Relaxed structures: WO2Cl2

Sheets with different numbers of (100) layers were taken from layered WO2Cl2, stacked as in the bulk. Indices refer to the conventional cell of the ordered crystal (Pmc21). Each sheet stands free in vacuum, and its atoms and in-plane lattice relaxed.

WO2Cl2 (Pmc21), relaxed in rev-vdW-DF2 (VASP):
{"group": "Pmc2_1", "cell": {"a": 8.002, "b": 3.87, "c": 7.664}, "sites": [["Cl", "4c", 0.2852, 0.4852, 0.5462], ["O", "2a", 0, 0.0092, 0.5312], ["O", "2a", 0, 0.4948, 0.7823], ["W", "2a", 0, 0.4511, 0.0161]]}

A sheet of WO2Cl2 (Pmc21), 1 layer, relaxed in rev-vdW-DF2 (VASP):
10
Lattice="7.6653 0 0 0 3.8722 0 0 0 17.565" pbc="T T F"
Cl 7.313 1.881 6.499
Cl 3.48 1.991 6.499
O 7.425 0.035 8.783
W 3.708 1.747 8.783
O 5.5 1.916 8.783
O 1.667 1.956 8.783
W 7.54 2.125 8.783
O 3.593 3.837 8.783
Cl 7.313 1.881 11.066
Cl 3.48 1.991 11.066

A sheet of WO2Cl2 (Pmc21), 2 layers, relaxed in rev-vdW-DF2 (VASP):
20
Lattice="7.6636 0 0 0 3.8711 0 0 0 25.5663" pbc="T T F"
Cl 7.311 1.881 6.471
Cl 3.48 1.99 6.471
O 7.424 0.036 8.755
W 3.707 1.746 8.755
O 5.499 1.915 8.755
O 1.667 1.956 8.755
W 7.539 2.125 8.755
O 3.592 3.835 8.755
Cl 7.31 1.88 11.038
Cl 3.479 1.991 11.038
Cl 7.31 1.88 14.528
Cl 3.479 1.991 14.528
O 7.424 0.036 16.811
W 3.707 1.746 16.812
O 5.499 1.915 16.811
O 1.667 1.956 16.811
W 7.539 2.125 16.812
O 3.592 3.835 16.811
Cl 7.311 1.881 19.095
Cl 3.48 1.99 19.095
